Relaxed structures: SiC

In SiC, one C atom in 27 was replaced by B or N. All runs used one cell of 54 atoms, in which the atoms and the lattice relaxed.

B substituting for C in SiC (F-43m), 1 in 27, spin-polarized, relaxed in r2SCAN (VASP):
{"group": "F-43m", "cell": {"a": 13.103}, "sites": [["B", "4a", 0, 0, 0], ["C", "16e", 0.1667, 0.1667, 0.6667], ["C", "16e", 0.1667, 0.1667, 0.3333], ["C", "24f", 0, 0, 0.3333], ["C", "48h", 0.0001, 0.1677, 0.8323], ["Si", "4d", 0.25, 0.25, 0.75], ["Si", "16e", 0.0833, 0.0833, 0.4167], ["Si", "16e", 0.0853, 0.0853, 0.0853], ["Si", "24g", 0.0834, 0.25, 0.25], ["Si", "48h", 0.0833, 0.0833, 0.75]]}

N substituting for C in SiC (F-43m), 1 in 27, spin-polarized, relaxed in r2SCAN (VASP):
{"group": "F-43m", "cell": {"a": 13.042}, "sites": [["C", "16e", 0.1666, 0.1666, 0.3334], ["C", "16e", 0.1667, 0.1667, 0.6667], ["C", "24f", 0, 0, 0.3334], ["C", "48h", 0.0004, 0.166, 0.834], ["N", "4a", 0, 0, 0], ["Si", "4d", 0.25, 0.25, 0.75], ["Si", "16e", 0.0832, 0.0832, 0.4168], ["Si", "16e", 0.0846, 0.0846, 0.0846], ["Si", "24g", 0.0838, 0.25, 0.25], ["Si", "48h", 0.0833, 0.0833, 0.7495]]}
